EuAg4C4 (P42/n)

The starting structure is that of CeIr4B4 (P42/n), with Ce replaced by Eu, B replaced by C, and Ir replaced by Ag.

Method
VASP relaxed the atoms and the lattice in PBE+U, with PBE PAW potentials (C, Ag, Eu), a 520 eV cutoff, Gaussian smearing of 0.1 eV, U = 6 eV on Eu f and 3×3×6 k-points along the computed cell's own vectors. The spins are collinear and spin–orbit coupling is left out, so no moment has an orbital part. An atom's moment is the part within a sphere round it, so the atoms' moments needn't add up to the cell's. In a test, a search of spin orders like the one below ended with antiparallel spins for three in four known antiferromagnets, and with parallel ones for seven in eight ferromagnets.

Computing times, on virtual CPUs of a shared Intel Xeon server
Method | k-points | Work | Runs | Total CPU time
PBE+U (VASP) | 3×3×6 | 1 cell of 18 atoms, relaxed | 16 | 4.2 h
A total includes any relaxation, mostly from another method's geometry, and further runs for band edges, spin states, other properties or references, whose cells and meshes can differ.

A machine-learned potential finds that the relaxed structure, once disturbed, distorts and gains about 57 meV per atom or more. The atoms moved far, or the cell changed much in shape, as it relaxed. So its bonds may not be those of the starting structure. The PBE+U formation energy is against the pure elements, each relaxed by the same method, and has no fitted corrections. In a test on known compounds, such values lay typically 0.05 eV per atom from measured enthalpies, and over 0.18 in one case of ten.

Results
Property | Method and value
Net spin moment of the 18-atom cell | PBE+U gives 14.08 μB
Formation energy | PBE+U gives 0.589 eV/atom
Volume | PBE+U gives 17.36 Å³ per atom

In PBE+U the state given has parallel spins, and no gap or one of under 0.1 eV. Its spins started with sizes of 7 μB on Eu. The crystal was first relaxed from a start with parallel spins, and one other pattern of signs was then tried at that geometry. The first state is the one given. The other had antiparallel spins that cancel, and lay 2 meV per atom of Eu above it. So small a difference leaves the true order open. The relaxation kept the symmetry of the atoms and their starting spins. Any distortions of under 0.02 Å were then averaged out.

As the formation energy is positive, the crystal is unstable against its elements in this method.

Structure
The crystal is tetragonal, P42/n (No. 86, origin choice 1), with a = 8.586 Å, c = 4.239 Å. These and the sites are of the conventional cell, and the computed one has 18 atoms.

Element | Site | Position | Spin moment in PBE+U (μB)
C | 8g | 0.1790, 0.2329, 0.2884 | −0.01
Ag | 8g | 0.5247, 0.1635, 0.0053 | 0.00
Eu | 2a | 0, 0, 0 | 6.74